Relaxed structures: Ga3AsSb2

Films of Ga3AsSb2 with (100) faces were cut to different thicknesses. Each has the bulk's composition, and bare surfaces. Indices refer to the conventional cell of the ordered crystal (Imm2). On the cubic axes of the simpler crystal in which As and Sb aren't told apart, (100) is of the type {110}. The in-plane lattice was held at the bulk's, and all atoms relaxed.

The (100) surface of Ga3AsSb2 (Imm2), 4.2 Å film, relaxed in PBEsol (GPAW):
12
Lattice="5.9648 0 0 0 12.6724 0 0 0 15.1084" pbc="T T F"
Sb 1.727 4.195 6.141
Sb 1.727 8.478 6.141
As 1.72 0 6.367
Ga 2.828 6.336 7.214
Ga 2.709 2.035 7.306
Ga 2.709 10.637 7.306
Ga 5.692 4.301 7.802
Ga 5.692 8.371 7.802
Ga 5.81 0 7.894
As 4.702 6.336 8.741
Sb 4.71 2.141 8.967
Sb 4.71 10.531 8.967

The (100) surface of Ga3AsSb2 (Imm2), 6.3 Å film, relaxed in PBEsol (GPAW):
18
Lattice="5.9648 0 0 0 12.6724 0 0 0 17.2154" pbc="T T F"
Sb 1.444 4.231 6.198
Sb 1.444 8.442 6.198
As 1.455 0 6.321
Ga 2.688 2.021 6.938
Ga 2.688 10.652 6.938
Ga 2.841 6.336 6.962
Ga 0.469 0 8.608
Sb 4.724 2.086 8.607
Ga 0.268 4.327 8.607
As 4.688 6.336 8.607
Ga 0.268 8.346 8.607
Sb 4.724 10.586 8.607
Ga 2.688 2.021 10.277
Ga 2.841 6.336 10.253
Ga 2.688 10.652 10.277
As 1.455 0 10.894
Sb 1.444 4.231 11.017
Sb 1.444 8.442 11.017

The (100) surface of Ga3AsSb2 (Imm2), 8.4 Å film, relaxed in PBEsol (GPAW):
24
Lattice="5.9648 0 0 0 12.6724 0 0 0 19.3224" pbc="T T F"
Sb 1.47 4.228 6.154
Sb 1.47 8.444 6.154
As 1.43 0 6.328
Ga 2.633 2.014 7.002
Ga 2.633 10.659 7.002
Ga 2.779 6.336 7.054
Ga 0.112 4.312 8.447
Ga 0.112 8.36 8.447
Ga 0.302 0 8.538
Sb 4.633 2.092 8.682
As 4.638 6.336 8.665
Sb 4.633 10.581 8.682
Sb 1.65 4.245 10.64
Sb 1.65 8.428 10.64
As 1.656 0 10.657
Ga 3.284 6.336 10.784
Ga 3.094 2.024 10.875
Ga 3.094 10.648 10.875
Ga 5.761 0 12.267
Ga 5.614 4.322 12.319
Ga 5.614 8.35 12.319
As 4.412 6.336 12.994
Sb 4.452 2.108 13.168
Sb 4.452 10.565 13.168
